Crystal record: CsLaBi (I4/mmm)

CsLaBi was modelled from KLaBi (I4/mmm; itself made from Sr2Bi by substitution) by replacing K by Cs.

The geometry is from PBE (Quantum ESPRESSO, 50 Ry cutoff) under symmetry constraints. Single-point runs followed with LAK (VASP). Values from the machine-learned potential MACE-MPA-0 follow a separate relaxation.

Computing times, on virtual CPUs of a shared server
Method | k-points | One run
PBE (Quantum ESPRESSO) | 7×7×7 | 2.7 min on 8 CPUs
LAK (VASP) | 7×7×7 | not given
MACE-MPA-0 | n/a | under 1 s on 1 CPU
One run is the wall time to compute the 6-atom cell from scratch, at fixed geometry with those k-points, plus any analysis of its bands, orbitals and charges, which differs between methods.

The density of states is a broadened average over interpolated bands, and can be 20% or more from the value at the Fermi level itself.

Property | Method and value
Formation energy (eV/atom) | PBE gives −0.558, MACE-MPA-0 gives −0.562
Volume per atom (Å³) | PBE gives 47.35, MACE-MPA-0 gives 46.72
Bulk modulus (GPa) | MACE-MPA-0 gives 18
Density of states at E_F (states/eV per atom) | PBE gives 0.63, LAK gives 0.47

It has no band gap in PBE, and the states at the Fermi level are mainly La d.

At 0 K, MACE-MPA-0 finds a vibration that is very soft or unstable.

data_CsLaBi
_symmetry_space_group_name_H-M 'I4/mmm'
_symmetry_Int_Tables_number 139
_cell_length_a 5.286
_cell_length_b 5.286
_cell_length_c 20.34
_cell_angle_alpha 90
_cell_angle_beta 90
_cell_angle_gamma 90
loop_
_atom_site_label
_atom_site_fract_x
_atom_site_fract_y
_atom_site_fract_z
Cs1 0 0 0.3158
La1 0 0.5 0
Bi1 0 0 0.107